Relaxed structures: YZr4O9

One point defect at a time was put into YZr4O9: O vacancy (site 2 of 9); O vacancy (site 9 of 9). The perfect cell has 28 atoms. Its lattice was held, and the atoms relaxed.

YZr4O9 (P1), relaxed in r2SCAN+D3(BJ)-ATM:
28
Lattice="-2.8977 5.6129 -0.0029 2.908 -0.1881 -5.852 -7.4748 -5.5621 -0.0377" pbc="T T T"
Y -4.554 -5.737 -5.879
O -3.117 -2.258 -5.852
Y -2.266 -0.149 -5.862
O -0.828 3.329 -5.834
O -5.676 -1.594 -5.212
O -0.49 -1.619 -5.192
Zr -4.738 2.329 -4.645
Zr 0.448 2.304 -4.624
O -3.616 0.466 -4.166
O -6.181 0.842 -4.234
O -0.994 0.817 -4.214
O 1.57 0.44 -4.145
Zr -4.987 -0.921 -3.374
Zr 0.199 -0.947 -3.354
O -3.516 -2.417 -3.091
O -1.227 3.171 -3.074
O -6.144 -2.864 -2.729
O -3.856 2.724 -2.712
Zr -4.581 -4.306 -2.627
Zr -2.293 1.282 -2.61
O -6.342 -0.359 -1.942
O -1.156 -0.384 -1.921
O -3.666 -0.155 -1.658
O -8.852 -0.13 -1.679
Zr -7.692 -1.915 -1.261
Zr -2.506 -1.94 -1.241
O -6.525 1.929 -0.714
O -1.339 1.904 -0.694

A neutral O vacancy (site 2 of 9) in YZr4O9 (P1), 28-atom cell, relaxed in r2SCAN:
27
Lattice="-2.9023 5.624 -0.002 2.9159 -0.1877 -5.8636 -7.4894 -5.5745 -0.0343" pbc="T T T"
O -3.193 -2.171 -5.818
O -0.933 3.448 -5.658
O -5.809 -1.623 -5.185
O -0.693 -1.549 -5.191
Zr -4.724 2.333 -4.578
Zr 0.455 2.251 -4.62
O -6.192 0.795 -4.293
O -1.001 0.881 -4.26
O -3.598 0.469 -4.205
O 1.621 0.457 -4.16
Zr 0.271 -1.055 -3.441
Zr -4.916 -0.895 -3.389
O -3.409 -2.443 -3.143
O -1.173 3.154 -2.915
O -6.057 -2.86 -2.834
Zr -4.503 -4.308 -2.638
Zr -2.374 1.329 -2.63
O -1.108 -0.563 -2.049
O -6.341 -0.401 -2.006
O -3.622 -0.303 -1.706
O -8.809 -0.076 -1.637
Zr -2.482 -2.015 -1.192
Zr -7.714 -1.85 -1.162
O -1.407 1.886 -0.651
O -6.683 1.964 -0.686
Y -0.01 0.048 -0.05
Y -5.148 0.132 -0.096

A neutral O vacancy (site 2 of 9) in YZr4O9 (P1), 28-atom cell, relaxed in PBEsol:
27
Lattice="-2.8886 5.5848 0.0015 2.8937 -0.1944 -5.8318 -7.4471 -5.5321 -0.0491" pbc="T T T"
O -3.172 -2.108 -5.779
O -0.879 3.281 -5.744
O -5.769 -1.634 -5.15
O -0.613 -1.582 -5.153
Zr 0.463 2.237 -4.544
Zr -4.747 2.349 -4.514
O -6.177 0.785 -4.343
O -3.547 0.549 -4.189
O -0.987 0.809 -4.188
O 1.611 0.472 -4.143
Zr 0.238 -0.975 -3.372
Zr -4.902 -0.797 -3.384
O -3.426 -2.379 -3.169
O -1.185 3.122 -2.997
O -6.066 -2.844 -2.759
Zr -4.437 -4.248 -2.62
Zr -2.321 1.289 -2.586
O -1.134 -0.495 -1.988
O -6.336 -0.403 -1.998
O -3.596 -0.3 -1.693
O -8.804 -0.146 -1.669
Zr -2.473 -2.056 -1.229
Zr -7.665 -1.868 -1.196
O -1.388 1.875 -0.677
O -6.705 1.955 -0.673
Y -5.115 0.117 -0.106
Y -0.022 -0.012 -0.04

A neutral O vacancy (site 2 of 9) in YZr4O9 (P1), 28-atom cell, relaxed in r2SCAN+D3(BJ)-ATM:
27
Lattice="-2.8977 5.6129 -0.0029 2.908 -0.1881 -5.852 -7.4748 -5.5621 -0.0377" pbc="T T T"
O -3.188 -2.164 -5.806
O -0.931 3.435 -5.654
O -5.799 -1.623 -5.175
O -0.687 -1.547 -5.186
Zr -4.719 2.331 -4.568
Zr 0.446 2.251 -4.599
O -6.183 0.792 -4.293
O -3.592 0.472 -4.2
O 1.616 0.463 -4.153
O -1.002 0.871 -4.25
Zr 0.268 -1.049 -3.435
Zr -4.908 -0.889 -3.387
O -3.405 -2.437 -3.142
O -1.162 3.148 -2.926
O -6.052 -2.853 -2.814
Zr -4.494 -4.298 -2.634
Zr -2.372 1.326 -2.62
O -1.108 -0.559 -2.044
O -6.331 -0.398 -2.004
O -3.615 -0.302 -1.705
O -8.796 -0.083 -1.641
Zr -2.476 -2.015 -1.193
Zr -7.696 -1.852 -1.167
O -1.407 1.883 -0.657
O -6.677 1.959 -0.686
Y -0.01 0.048 -0.052
Y -5.138 0.135 -0.099

A neutral O vacancy (site 9 of 9) in YZr4O9 (P1), 28-atom cell, relaxed in r2SCAN:
27
Lattice="-2.9023 5.624 -0.002 2.9159 -0.1877 -5.8636 -7.4894 -5.5745 -0.0343" pbc="T T T"
Y -2.191 -0.014 -5.861
O -3.169 -2.161 -5.78
O -5.84 -1.693 -5.162
O -0.464 -1.648 -5.178
Zr -4.768 2.314 -4.672
Zr 0.149 2.37 -4.712
O -6.169 0.813 -4.269
O -3.641 0.458 -4.157
O 1.546 0.614 -4.22
O -1.046 0.775 -3.97
Zr -4.968 -1.002 -3.384
Zr 0.249 -0.873 -3.36
O -1.008 3.421 -3.319
O -3.425 -2.529 -3.102
O -3.732 2.78 -2.855
Zr -4.601 -4.282 -2.67
O -6.072 -2.806 -2.623
Zr -2.496 1.128 -2.358
O -6.33 -0.301 -1.997
O -1.202 -0.529 -1.837
O -3.739 -0.348 -1.698
O -8.885 -0.149 -1.701
Zr -7.627 -1.893 -1.296
Zr -2.325 -2.151 -1.122
O -1.182 1.945 -0.93
O -6.737 1.932 -0.68
Y -7.475 -5.496 -0.048

A neutral O vacancy (site 9 of 9) in YZr4O9 (P1), 28-atom cell, relaxed in PBEsol:
27
Lattice="-2.8886 5.5848 0.0015 2.8937 -0.1944 -5.8318 -7.4471 -5.5321 -0.0491" pbc="T T T"
Y -7.403 -0.135 -5.871
O -3.145 -2.119 -5.774
Y -2.142 -0.019 -5.822
O -0.412 -1.653 -5.182
O -5.808 -1.67 -5.135
Zr 0.339 2.179 -4.688
Zr -4.729 2.312 -4.72
O -6.142 0.834 -4.275
O -3.602 0.512 -4.153
O 1.566 0.48 -4.177
O -0.999 0.726 -3.95
Zr -4.935 -0.916 -3.398
O -1.105 3.237 -3.265
Zr 0.207 -0.945 -3.241
O -3.47 -2.475 -3.098
O -3.87 2.786 -2.852
Zr -4.582 -4.26 -2.676
O -6.095 -2.835 -2.704
Zr -2.437 1.323 -2.277
O -6.31 -0.316 -2.012
O -1.234 -0.455 -1.763
O -3.719 -0.31 -1.725
O -8.829 -0.084 -1.691
Zr -2.448 -2.056 -1.271
Zr -7.655 -1.869 -1.328
O -6.673 1.919 -0.72
O -1.077 1.871 -0.734

A neutral O vacancy (site 9 of 9) in YZr4O9 (P1), 28-atom cell, relaxed in r2SCAN+D3(BJ)-ATM:
27
Lattice="-2.8977 5.6129 -0.0029 2.908 -0.1881 -5.852 -7.4748 -5.5621 -0.0377" pbc="T T T"
Y -2.19 -0.005 -5.87
O -3.175 -2.15 -5.768
O -0.47 -1.652 -5.172
O -5.841 -1.679 -5.138
Zr -4.762 2.317 -4.668
Zr 0.145 2.358 -4.728
O -6.157 0.826 -4.259
O -3.627 0.473 -4.173
O 1.55 0.586 -4.2
O -1.03 0.745 -3.987
Zr -4.943 -0.985 -3.381
Zr 0.256 -0.888 -3.354
O -1.061 3.319 -3.28
O -3.432 -2.501 -3.099
O -3.757 2.765 -2.829
Zr -4.593 -4.265 -2.664
O -6.076 -2.809 -2.611
Zr -2.443 1.156 -2.4
O -6.317 -0.307 -2.001
O -1.182 -0.513 -1.839
O -3.712 -0.288 -1.705
O -8.856 -0.166 -1.703
Zr -7.613 -1.896 -1.295
Zr -2.306 -2.14 -1.111
O -1.232 1.947 -0.872
O -6.726 1.932 -0.697
Y -7.451 -5.477 -0.051
